Computed properties of Cs3Cl2Br (Immm)

This crystal was built from K3Cl2Br (Immm; itself made from KCl by substitution) by replacing K by Cs.

Method
We optimised the atoms and lattice with plane-wave PBE in VASP, keeping the symmetry. We then ran the hybrid PBE0 (PySCF) and SCAN (GPAW) on the result. For comparison we relaxed it with the machine-learned potential PET-OMat-S+D3(BJ).

Computing times, on virtual CPUs of a shared server
Method | k-points | One run
PBE (VASP) | 6×6×6 | not given
SCAN (GPAW) | 6×6×6 | 8.8 min on 4 CPUs
PBE0 (PySCF) | 3×3×3 | not given
PET-OMat-S+D3(BJ) | n/a | under 1 s on 1 CPU
One run is the wall time to compute the 6-atom cell from scratch, at fixed geometry with those k-points, plus any analysis of its bands, orbitals and charges, which differs between methods.

The formation energy's elemental references include the Br2 molecule.

Structure
{"space_group": "Immm (No. 71)", "abc_angstrom": [5.071, 7.198, 15.241], "angles": [90, 90, 90], "sites": [["Cl", "4j", 0.5, 0, 0.1658], ["Cs", "4i", 0, 0, 0.3263], ["Cs", "2a", 0, 0, 0], ["Br", "2d", 0, 0.5, 0]]}

Cs has 2 Br at 3.60 to 3.67 and 4 Cl at 3.52 to 3.60 Å.

Properties
Property | Method and value
Band gap (eV) | PBE gives 4.45, PBE0 gives 6.36, SCAN gives 4.93
Formation energy (eV/atom) | PBE gives −1.955, PET-OMat-S+D3(BJ) gives −2.161
Volume per atom (Å³) | PBE gives 46.36, PET-OMat-S+D3(BJ) gives 44.33
Mean static permittivity | PBE gives 6.5
Bulk modulus (GPa) | PBE gives 12, PET-OMat-S+D3(BJ) gives 13
Harmonic-mean electron mass (m_e) | PBE gives 0.413
Mean electronic permittivity | PBE gives 2.41
Shear modulus (GPa) | PBE gives 6, PET-OMat-S+D3(BJ) gives 6
Highest TO phonon at Γ (cm⁻¹) | PBE gives 107, PET-OMat-S+D3(BJ) gives 115

In PBE the gap is nearly direct; the valence edge is mainly Br p.

Stability
At 0 K, PBE finds no imaginary vibration at the zone centre.